Bi4Se4I3Br (Cm)

This crystal was built from BiSeI (P21/m) by replacing 25% of the I by Br in an ordered pattern.

How was it computed?
Structure relaxed by r2SCAN+D3(BJ) in our DFT code. Relaxed separately: the hybrid HSE06+D3(BJ) (our DFT code) and rVV10 (our DFT code).

Computing times, on virtual CPUs of a shared AMD EPYC server
Method | k-points | One run
r2SCAN+D3(BJ) (our DFT code) | 4×4×4 | 1.8 min on 2 CPUs
rVV10 (our DFT code) | 4×4×4 | 1.8 min on 1 CPU
r2SCAN+D4 (VASP) | 4×4×4 | not given
TASK (VASP) | 4×4×4 | not given
HSE06+D3(BJ) (our DFT code) | 2×2×2 | 83 s on 1 CPU
One run is the wall time to compute the 12-atom cell from scratch, at fixed geometry with those k-points, plus any analysis of its bands, orbitals and charges, which differs between methods. Semilocal runs correct the energies, forces and stresses of HSE06+D3(BJ) (our DFT code) for a coarse k-mesh, and a single run's time leaves them out.

Spin-orbit coupling is left out of the properties listed below, though the crystal holds Bi and I. The formation energy's elemental references include the Br2 molecule and the I2 molecule. HSE06+D3(BJ) (our DFT code): In tests on layered crystals, this functional made a layer's own lattice about 1% too small, and put the layers about 3% too close. The HSE06+D3(BJ) k-mesh is coarse, which can put its gap about 0.05 eV off.

Where are the atoms?
The crystal is monoclinic (Cm). Its primitive cell in extended XYZ format, in Å:
12
Lattice="-0.355 4.2012 6.7074 -0.355 -4.2012 6.7074 7.4776 -4.2012 0.1503" pbc="T T T"
Se 6.642 -5.251 5.22
Se 6.641 -1.05 5.202
Se 0.123 -3.15 8.399
Se 0.123 1.05 8.399
Br 4.053 -1.05 8.492
I 4.032 -5.251 8.721
I 2.738 1.07 4.868
I 2.738 -3.17 4.868
Bi 1.3 -1.05 6.88
Bi 1.298 3.151 6.876
Bi 5.46 -7.364 6.732
Bi 5.46 -3.139 6.732

What does the calculation predict?
Property | r2SCAN+D3(BJ) | HSE06+D3(BJ) | rVV10
Band gap (eV) | 1.58 | 1.79 | 1.02
Formation energy (eV/atom) | −0.634 | −0.624 | −0.613
Volume per atom (Å³) | 35.16 | 32.63 | 35.35
Bulk modulus (GPa) | n/a | 23 | 21
Harmonic-mean electron mass (m_e) | 0.267 | 0.243 | 0.212
Harmonic-mean hole mass (m_e) | 2.55 | n/a | 0.85

In r2SCAN+D3(BJ) the gap is indirect; the valence edge is mainly Se p; the conduction edge is mainly Bi p. TASK in the program VASP disagrees on the band gap, giving 2.26 eV.

What is known of its stability?
At 0 K, r2SCAN+D3(BJ) finds no imaginary vibration at the zone centre.